Relaxed structures: SrPdAuGa2

One point defect at a time was put into SrPdAuGa2: Pd-on-Ga antisite (4-fold site); Au-on-Ga antisite (4-fold site); Pd vacancy. The perfect cell has 30 atoms. Its lattice was held, and the atoms relaxed.

SrPdAuGa2 (Cmme), relaxed in r2SCAN:
{"group": "Cmme", "cell": {"a": 6.27, "b": 6.271, "c": 10.511}, "sites": [["Au", "4g", 0, 0.25, 0.3622], ["Ga", "4b", 0.25, 0, 0.5], ["Ga", "4g", 0, 0.25, 0.1138], ["Pd", "4a", 0.25, 0, 0], ["Sr", "4g", 0, 0.25, 0.7541]]}

SrPdAuGa2 (Cmme), relaxed in PBEsol:
{"group": "Cmme", "cell": {"a": 6.16, "b": 6.165, "c": 10.627}, "sites": [["Au", "4g", 0, 0.25, 0.3608], ["Ga", "4b", 0.25, 0, 0.5], ["Ga", "4g", 0, 0.25, 0.1171], ["Pd", "4a", 0.25, 0, 0], ["Sr", "4g", 0, 0.25, 0.7538]]}

SrPdAuGa2 (started in Cmme), relaxed in r2SCAN+D3(BJ)+SOC:
{"group": "P4/nmm", "origin": 2, "cell": {"a": 4.403, "c": 10.402}, "sites": [["Au", "2c", 0.25, 0.25, 0.3632], ["Ga", "2b", 0.25, 0.75, 0.5], ["Ga", "2c", 0.25, 0.25, 0.1155], ["Pd", "2a", 0.25, 0.75, 0], ["Sr", "2c", 0.25, 0.25, 0.7534]]}

A neutral Pd-on-Ga antisite (4-fold site) in SrPdAuGa2 (Cmme), 30-atom cell, relaxed in r2SCAN:
{"group": "C222", "cell": {"a": 6.27, "b": 18.814, "c": 10.511}, "sites": [["Au", "4k", 0.25, 0.25, 0.6288], ["Au", "8l", 0.2342, 0.4152, 0.3536], ["Ga", "2c", 0, 0.5, 0.5], ["Ga", "4h", 0, 0.1559, 0.5], ["Ga", "4h", 0, 0.3341, 0.5], ["Ga", "4k", 0.25, 0.25, 0.8801], ["Ga", "8l", 0.2492, 0.4155, 0.1093], ["Pd", "2a", 0, 0, 0], ["Pd", "2b", 0, 0.5, 0], ["Pd", "2d", 0, 0, 0.5], ["Pd", "4g", 0, 0.1691, 0], ["Pd", "4g", 0, 0.3308, 0], ["Sr", "4k", 0.25, 0.25, 0.2492], ["Sr", "8l", 0.2442, 0.0823, 0.7547]]}

A neutral Pd-on-Ga antisite (4-fold site) in SrPdAuGa2 (Cmme), 30-atom cell, relaxed in PBEsol:
{"group": "C222", "cell": {"a": 6.16, "b": 18.494, "c": 10.627}, "sites": [["Au", "4k", 0.25, 0.25, 0.6273], ["Au", "8l", 0.2341, 0.4163, 0.3507], ["Ga", "2c", 0, 0.5, 0.5], ["Ga", "4h", 0, 0.1535, 0.5], ["Ga", "4h", 0, 0.336, 0.5], ["Ga", "4k", 0.25, 0.25, 0.8746], ["Ga", "8l", 0.2489, 0.4148, 0.1112], ["Pd", "2a", 0, 0, 0], ["Pd", "2b", 0, 0.5, 0], ["Pd", "2d", 0, 0, 0.5], ["Pd", "4g", 0, 0.1702, 0], ["Pd", "4g", 0, 0.3296, 0], ["Sr", "4k", 0.25, 0.25, 0.2513], ["Sr", "8l", 0.2435, 0.0824, 0.7561]]}

A neutral Au-on-Ga antisite (4-fold site) in SrPdAuGa2 (Cmme), 30-atom cell, relaxed in r2SCAN:
{"group": "C222", "cell": {"a": 6.27, "b": 18.814, "c": 10.511}, "sites": [["Au", "2d", 0, 0, 0.5], ["Au", "4k", 0.25, 0.25, 0.6373], ["Au", "8l", 0.2321, 0.4122, 0.3557], ["Ga", "2c", 0, 0.5, 0.5], ["Ga", "4h", 0, 0.1634, 0.5], ["Ga", "4h", 0, 0.3302, 0.5], ["Ga", "4k", 0.25, 0.25, 0.885], ["Ga", "8l", 0.2493, 0.4166, 0.1111], ["Pd", "2a", 0, 0, 0], ["Pd", "2b", 0, 0.5, 0], ["Pd", "4g", 0, 0.1673, 0], ["Pd", "4g", 0, 0.3328, 0], ["Sr", "4k", 0.25, 0.25, 0.2436], ["Sr", "8l", 0.2441, 0.0827, 0.7533]]}

A neutral Au-on-Ga antisite (4-fold site) in SrPdAuGa2 (Cmme), 30-atom cell, relaxed in PBEsol:
{"group": "C222", "cell": {"a": 6.16, "b": 18.494, "c": 10.627}, "sites": [["Au", "2d", 0, 0, 0.5], ["Au", "4k", 0.25, 0.25, 0.6341], ["Au", "8l", 0.2318, 0.4137, 0.352], ["Ga", "2c", 0, 0.5, 0.5], ["Ga", "4h", 0, 0.16, 0.5], ["Ga", "4h", 0, 0.3327, 0.5], ["Ga", "4k", 0.25, 0.25, 0.8785], ["Ga", "8l", 0.2489, 0.4156, 0.1122], ["Pd", "2a", 0, 0, 0], ["Pd", "2b", 0, 0.5, 0], ["Pd", "4g", 0, 0.1688, 0], ["Pd", "4g", 0, 0.331, 0], ["Sr", "4k", 0.25, 0.25, 0.2462], ["Sr", "8l", 0.2432, 0.0826, 0.7552]]}

A neutral Pd vacancy in SrPdAuGa2 (Cmme), 30-atom cell, relaxed in r2SCAN:
{"group": "C222", "cell": {"a": 6.27, "b": 18.814, "c": 10.511}, "sites": [["Au", "4k", 0.25, 0.25, 0.6277], ["Au", "8l", 0.2464, 0.0806, 0.3524], ["Ga", "2c", 0, 0.5, 0.5], ["Ga", "2d", 0, 0, 0.5], ["Ga", "4h", 0, 0.1616, 0.5], ["Ga", "4h", 0, 0.3396, 0.5], ["Ga", "4k", 0.25, 0.25, 0.8783], ["Ga", "8l", 0.2312, 0.0811, 0.0993], ["Pd", "2b", 0, 0.5, 0], ["Pd", "4g", 0, 0.174, 0], ["Pd", "4g", 0, 0.3341, 0], ["Sr", "4k", 0.25, 0.25, 0.2502], ["Sr", "8l", 0.2454, 0.4169, 0.7597]]}

A neutral Pd vacancy in SrPdAuGa2 (Cmme), 30-atom cell, relaxed in PBEsol:
{"group": "C222", "cell": {"a": 6.16, "b": 18.494, "c": 10.627}, "sites": [["Au", "4k", 0.25, 0.25, 0.6284], ["Au", "8l", 0.2448, 0.0802, 0.349], ["Ga", "2c", 0, 0.5, 0.5], ["Ga", "2d", 0, 0, 0.5], ["Ga", "4h", 0, 0.1609, 0.5], ["Ga", "4h", 0, 0.3401, 0.5], ["Ga", "4k", 0.25, 0.25, 0.8739], ["Ga", "8l", 0.2237, 0.0801, 0.0984], ["Pd", "2b", 0, 0.5, 0], ["Pd", "4g", 0, 0.1762, 0], ["Pd", "4g", 0, 0.3349, 0], ["Sr", "4k", 0.25, 0.25, 0.2504], ["Sr", "8l", 0.2417, 0.4166, 0.7603]]}

A neutral Pd vacancy in SrPdAuGa2 (Cmme), 30-atom cell, relaxed in r2SCAN+D3(BJ)+SOC:
{"group": "C222", "cell": {"a": 6.226, "b": 18.679, "c": 10.402}, "sites": [["Au", "4k", 0.25, 0.25, 0.6269], ["Au", "8l", 0.2463, 0.0807, 0.3528], ["Ga", "2c", 0, 0.5, 0.5], ["Ga", "2d", 0, 0, 0.5], ["Ga", "4h", 0, 0.1616, 0.5], ["Ga", "4h", 0, 0.3396, 0.5], ["Ga", "4k", 0.25, 0.25, 0.8766], ["Ga", "8l", 0.2288, 0.0806, 0.1], ["Pd", "2b", 0, 0.5, 0], ["Pd", "4g", 0, 0.1744, 0], ["Pd", "4g", 0, 0.3346, 0], ["Sr", "4k", 0.25, 0.25, 0.2508], ["Sr", "8l", 0.2448, 0.4169, 0.7591]]}
